Orthorhombic CdMg3SeTe3 from first principles

CdMg3SeTe3 was modelled from CdZn3SeTe3 (Pmm2; itself made from ZnTe by substitution) by replacing Zn by Mg.

VASP relaxed the cell in PBEsol, with PBE PAW potentials (Mg, Se, Cd, Te), a 450 eV cutoff, Gaussian smearing of 0.02 eV. That geometry also served for the hybrid HSE06 (VASP) and r2SCAN (VASP). A copy was also relaxed with the machine-learned potential MACE-MPA-0.

Computing times, on virtual CPUs of a shared server
Method | k-points | One run
PBEsol (VASP) | 6×3×4 | 1.8 min on 1 CPU
r2SCAN (VASP) | 6×3×4 | 8.8 min on 1 CPU
HSE06 (VASP) | 3×2×2 | 4.1 min on 1 CPU
MACE-MPA-0 | n/a | under 1 s on 1 CPU
One run is the wall time to compute the 8-atom cell from scratch, at fixed geometry with those k-points, plus any analysis of its bands, orbitals and charges, which differs between methods.

Spin-orbit coupling is left out of the properties listed below, though the crystal holds Te.

The crystal is orthorhombic (Pmm2). Its primitive cell in extended XYZ format, in Å:
8
Lattice="4.4877 0 0 0 8.9949 0 0 0 6.3042" pbc="T T T"
Mg 0 0 3.123
Mg 2.244 2.379 6.233
Mg 2.244 6.616 6.233
Se 2.244 4.497 4.763
Cd 0 4.497 3.289
Te 2.244 0 4.755
Te 0 2.29 1.563
Te 0 6.704 1.563

Cd has 2 Se at 2.68 and 2 Te at 2.80 Å.

At 0 K, PBEsol finds no imaginary vibration at the zone centre.

Band gap (eV): PBEsol gives 1.61, HSE06 gives 2.58, r2SCAN gives 2.27
Formation energy (eV/atom): PBEsol gives −0.774, MACE-MPA-0 gives −0.856
Volume per atom (Å³): PBEsol gives 31.81, MACE-MPA-0 gives 33.11
Bulk modulus (GPa): PBEsol gives 40, MACE-MPA-0 gives 36
Harmonic-mean electron mass (m_e): PBEsol gives 0.156
Harmonic-mean hole mass (m_e): PBEsol gives 0.36
Shear modulus (GPa): PBEsol gives 13, MACE-MPA-0 gives 13
Debye temperature from elasticity (K): PBEsol gives 183, MACE-MPA-0 gives 184

In PBEsol the gap is direct; the valence edge is mainly Te p.